Relaxed structures: SrZrO3

In SrZrO3, a fraction x of the Sr atoms was replaced by Ca. Every composition used one cell of 20 atoms with 4 of these sites, and the atoms and the lattice relaxed.

SrZrO3 (Pnma), relaxed in r2SCAN (VASP):
{"group": "Pnma", "cell": {"a": 5.844, "b": 8.218, "c": 5.801}, "sites": [["O", "4c", 0.0182, 0.75, 0.0735], ["O", "8d", 0.215, 0.5388, 0.7148], ["Sr", "4c", 0.0301, 0.25, 0.4934], ["Zr", "4a", 0, 0, 0]]}

Sr3CaZr4O12 (Pm), relaxed in r2SCAN (VASP):
{"group": "Pm", "cell": {"a": 5.75, "b": 8.173, "c": 5.829, "beta": 90.14}, "sites": [["Ca", "1a", 0.5095, 0, 0.0449], ["O", "1a", 0.0985, 0, 0.9833], ["O", "1a", 0.424, 0, 0.4586], ["O", "1b", 0.5771, 0.5, 0.5261], ["O", "1b", 0.9264, 0.5, 0.011], ["O", "2c", 0.2068, 0.2866, 0.7079], ["O", "2c", 0.2859, 0.2925, 0.2144], ["O", "2c", 0.7038, 0.1973, 0.7955], ["O", "2c", 0.7866, 0.2099, 0.2863], ["Sr", "1a", 0.9947, 0, 0.5326], ["Sr", "1b", 0.0096, 0.5, 0.4627], ["Sr", "1b", 0.4926, 0.5, 0.9701], ["Zr", "2c", 0.0009, 0.2473, 0.9993], ["Zr", "2c", 0.4997, 0.248, 0.502]]}

Sr3CaZr4O12 (Pm), relaxed in PBEsol (VASP):
{"group": "Pm", "cell": {"a": 5.716, "b": 8.128, "c": 5.805, "beta": 90.18}, "sites": [["Ca", "1a", 0.5102, 0, 0.0457], ["O", "1a", 0.1018, 0, 0.9816], ["O", "1a", 0.4214, 0, 0.4568], ["O", "1b", 0.58, 0.5, 0.5275], ["O", "1b", 0.9238, 0.5, 0.0124], ["O", "2c", 0.2062, 0.2882, 0.7074], ["O", "2c", 0.2863, 0.2944, 0.2141], ["O", "2c", 0.7029, 0.1956, 0.7965], ["O", "2c", 0.7874, 0.2084, 0.2872], ["Sr", "1a", 0.9942, 0, 0.5345], ["Sr", "1b", 0.0104, 0.5, 0.4606], ["Sr", "1b", 0.4914, 0.5, 0.9681], ["Zr", "2c", 0.0007, 0.2473, 0.9993], ["Zr", "2c", 0.4999, 0.2481, 0.5019]]}

SrCaZr2O6 (Pmn21), relaxed in r2SCAN (VASP):
{"group": "Pmn2_1", "cell": {"a": 8.113, "b": 5.821, "c": 5.698}, "sites": [["Ca", "2a", 0, 0.6982, 0.5153], ["O", "2a", 0, 0.2843, 0.4216], ["O", "2a", 0, 0.7748, 0.1047], ["O", "4b", 0.1982, 0.951, 0.6989], ["O", "4b", 0.204, 0.467, 0.7835], ["Sr", "2a", 0, 0.2176, 0.9925], ["Zr", "4b", 0.2492, 0.7526, 0.0006]]}

SrCaZr2O6 (Pmn21), relaxed in PBEsol (VASP):
{"group": "Pmn2_1", "cell": {"a": 8.069, "b": 5.795, "c": 5.666}, "sites": [["Ca", "2a", 0, 0.6976, 0.516], ["O", "2a", 0, 0.2855, 0.4194], ["O", "2a", 0, 0.776, 0.1076], ["O", "4b", 0.1968, 0.9505, 0.6984], ["O", "4b", 0.2024, 0.4669, 0.7835], ["Sr", "2a", 0, 0.2163, 0.9919], ["Zr", "4b", 0.2491, 0.7526, 0.0006]]}

SrCa3Zr4O12 (Pm), relaxed in r2SCAN (VASP):
{"group": "Pm", "cell": {"a": 5.643, "b": 8.074, "c": 5.799, "beta": 90.1}, "sites": [["Ca", "1a", 0.5147, 0, 0.0496], ["Ca", "1b", 0.012, 0.5, 0.4461], ["Ca", "1b", 0.4895, 0.5, 0.9548], ["O", "1a", 0.1028, 0, 0.9794], ["O", "1a", 0.42, 0, 0.4596], ["O", "1b", 0.6067, 0.5, 0.5454], ["O", "1b", 0.8969, 0.5, 0.0341], ["O", "2c", 0.1977, 0.3043, 0.6995], ["O", "2c", 0.2953, 0.3081, 0.2055], ["O", "2c", 0.6967, 0.1967, 0.8007], ["O", "2c", 0.7935, 0.2072, 0.2913], ["Sr", "1a", 0.9902, 0, 0.5398], ["Zr", "2c", 0.5009, 0.2532, 0.5006], ["Zr", "2c", 0.9995, 0.2523, 0.9979]]}

SrCa3Zr4O12 (Pm), relaxed in PBEsol (VASP):
{"group": "Pm", "cell": {"a": 5.611, "b": 8.032, "c": 5.772, "beta": 90.12}, "sites": [["Ca", "1a", 0.5155, 0, 0.0501], ["Ca", "1b", 0.0121, 0.5, 0.4457], ["Ca", "1b", 0.4895, 0.5, 0.9548], ["O", "1a", 0.1053, 0, 0.9785], ["O", "1a", 0.4181, 0, 0.4585], ["O", "1b", 0.6089, 0.5, 0.5469], ["O", "1b", 0.8947, 0.5, 0.0353], ["O", "2c", 0.1967, 0.3053, 0.6986], ["O", "2c", 0.2958, 0.3096, 0.2049], ["O", "2c", 0.6963, 0.1952, 0.801], ["O", "2c", 0.7937, 0.2059, 0.2914], ["Sr", "1a", 0.9896, 0, 0.541], ["Zr", "2c", 0.5007, 0.2532, 0.5007], ["Zr", "2c", 0.9998, 0.2522, 0.9979]]}
